Computed properties of Ag2Ga5Al (I4/mmm)

Ag2Ga5Al was modelled from Ag2Zn5Al (I4mm) by replacing Zn by Ga.

Structure relaxed by r2SCAN in a DFT program. Relaxed separately: PBEsol and the machine-learned potential MACE-MPA-0.

Computing times, on virtual CPUs of a shared AMD EPYC server
Method | k-points | One run
r2SCAN | 9×9×9 | 82 s on 1 CPU
PBEsol | 9×9×9 | 55 s on 1 CPU
r2SCAN+SOC | 9×9×9 | 96 s on 2 CPUs
HSE06 | 7×7×7 | 85 s on 8 CPUs
HSE12s | 7×7×7 | 72 s on 8 CPUs
MACE-MPA-0 | n/a | under 1 s on 1 CPU
One run is the wall time to compute the 8-atom cell from scratch, at fixed geometry with those k-points, plus any analysis of its bands, orbitals and charges, which differs between methods.

The density of states is a broadened average over interpolated bands, and can be 20% or more from the value at the Fermi level itself.

The crystal is tetragonal (I4/mmm). Its primitive cell in JSON:
{"lattice_angstrom": [[-2.9286, 2.9286, 4.0392], [2.9286, -2.9286, 4.0392], [2.9286, 2.9286, -4.0392]], "species": ["Al", "Ga", "Ga", "Ga", "Ga", "Ga", "Ag", "Ag"], "fractional": [[0.4984, 0.4984, 0.0], [0.9984, 0.9984, 0.0], [0.4984, 0.9984, 0.0], [0.4984, 0.4984, 0.5], [0.9984, 0.4984, 0.0], [0.9984, 0.9984, 0.5], [0.4984, 0.9984, 0.5], [0.9984, 0.4984, 0.5]]}

Method | Formation energy (eV/atom) | Volume per atom (Å³) | Density of states at E_F (states/eV per atom)
r2SCAN | 0.132 | 17.32 | 0.39
PBEsol | 0.037 | 17.09 | 0.40
MACE-MPA-0 | 0.039 | 18.21 | n/a

It has no band gap in r2SCAN. It has none in HSE06 or HSE12s either.

At 0 K, PBEsol finds an imaginary vibration in a supercell of 64 atoms, which may only come from too few k-points. In r2SCAN it is unstable against its elements.